Relaxed structures: VB2

A uniaxial stress strained VB2 along [0001]. Positive strain is tensile. The atoms and the rest of the lattice relaxed, so that the only stress is the imposed one.

VB2 (R-3m), -1.6% uniaxial strain along [0001], relaxed in r2SCAN:
{"group": "R-3m", "cell": {"a": 2.94, "c": 19.698}, "sites": [["B", "6c", 0, 0, 0.1814], ["B", "6c", 0, 0, 0.3346], ["V", "6c", 0, 0, 0.0742]]}

VB2 (R-3m), -1.6% uniaxial strain along [0001], relaxed in PBEsol:
{"group": "R-3m", "cell": {"a": 2.928, "c": 19.612}, "sites": [["B", "6c", 0, 0, 0.1817], ["B", "6c", 0, 0, 0.3344], ["V", "6c", 0, 0, 0.0741]]}

VB2 (R-3m), -1.6% uniaxial strain along [0001], relaxed in HSE06:
{"group": "R-3m", "cell": {"a": 2.926, "c": 19.537}, "sites": [["B", "6c", 0, 0, 0.1817], ["B", "6c", 0, 0, 0.3346], ["V", "6c", 0, 0, 0.0742]]}

VB2 (R-3m), -0.8% uniaxial strain along [0001], relaxed in r2SCAN:
{"group": "R-3m", "cell": {"a": 2.936, "c": 19.858}, "sites": [["B", "6c", 0, 0, 0.1813], ["B", "6c", 0, 0, 0.3346], ["V", "6c", 0, 0, 0.0744]]}

VB2 (R-3m), -0.8% uniaxial strain along [0001], relaxed in PBEsol:
{"group": "R-3m", "cell": {"a": 2.924, "c": 19.771}, "sites": [["B", "6c", 0, 0, 0.1816], ["B", "6c", 0, 0, 0.3344], ["V", "6c", 0, 0, 0.0743]]}

VB2 (R-3m), -0.8% uniaxial strain along [0001], relaxed in HSE06:
{"group": "R-3m", "cell": {"a": 2.922, "c": 19.695}, "sites": [["B", "6c", 0, 0, 0.1816], ["B", "6c", 0, 0, 0.3346], ["V", "6c", 0, 0, 0.0744]]}

VB2 (R-3m), +0.8% uniaxial strain along [0001], relaxed in r2SCAN:
{"group": "R-3m", "cell": {"a": 2.928, "c": 20.179}, "sites": [["B", "6c", 0, 0, 0.1811], ["B", "6c", 0, 0, 0.3346], ["V", "6c", 0, 0, 0.0749]]}

VB2 (R-3m), +0.8% uniaxial strain along [0001], relaxed in PBEsol:
{"group": "R-3m", "cell": {"a": 2.916, "c": 20.09}, "sites": [["B", "6c", 0, 0, 0.1814], ["B", "6c", 0, 0, 0.3344], ["V", "6c", 0, 0, 0.0747]]}

VB2 (R-3m), +0.8% uniaxial strain along [0001], relaxed in HSE06:
{"group": "R-3m", "cell": {"a": 2.913, "c": 20.013}, "sites": [["B", "6c", 0, 0, 0.1815], ["B", "6c", 0, 0, 0.3347], ["V", "6c", 0, 0, 0.0749]]}

VB2 (R-3m), +1.6% uniaxial strain along [0001], relaxed in r2SCAN:
{"group": "R-3m", "cell": {"a": 2.924, "c": 20.339}, "sites": [["B", "6c", 0, 0, 0.181], ["B", "6c", 0, 0, 0.3346], ["V", "6c", 0, 0, 0.0752]]}

VB2 (R-3m), +1.6% uniaxial strain along [0001], relaxed in PBEsol:
{"group": "R-3m", "cell": {"a": 2.912, "c": 20.25}, "sites": [["B", "6c", 0, 0, 0.1814], ["B", "6c", 0, 0, 0.3344], ["V", "6c", 0, 0, 0.0749]]}

VB2 (R-3m), +1.6% uniaxial strain along [0001], relaxed in HSE06:
{"group": "R-3m", "cell": {"a": 2.909, "c": 20.172}, "sites": [["B", "6c", 0, 0, 0.1814], ["B", "6c", 0, 0, 0.3347], ["V", "6c", 0, 0, 0.0751]]}

VB2 (R-3m), +1.6% uniaxial strain along [0001], other dimensions held, relaxed in r2SCAN:
{"group": "R-3m", "cell": {"a": 2.932, "c": 20.339}, "sites": [["B", "6c", 0, 0, 0.181], ["B", "6c", 0, 0, 0.3346], ["V", "6c", 0, 0, 0.0751]]}

VB2 (R-3m), +1.6% uniaxial strain along [0001], other dimensions held, relaxed in PBEsol:
{"group": "R-3m", "cell": {"a": 2.92, "c": 20.25}, "sites": [["B", "6c", 0, 0, 0.1813], ["B", "6c", 0, 0, 0.3344], ["V", "6c", 0, 0, 0.0749]]}

VB2 (R-3m), +1.6% uniaxial strain along [0001], other dimensions held, relaxed in HSE06:
{"group": "R-3m", "cell": {"a": 2.918, "c": 20.172}, "sites": [["B", "6c", 0, 0, 0.1814], ["B", "6c", 0, 0, 0.3347], ["V", "6c", 0, 0, 0.0751]]}
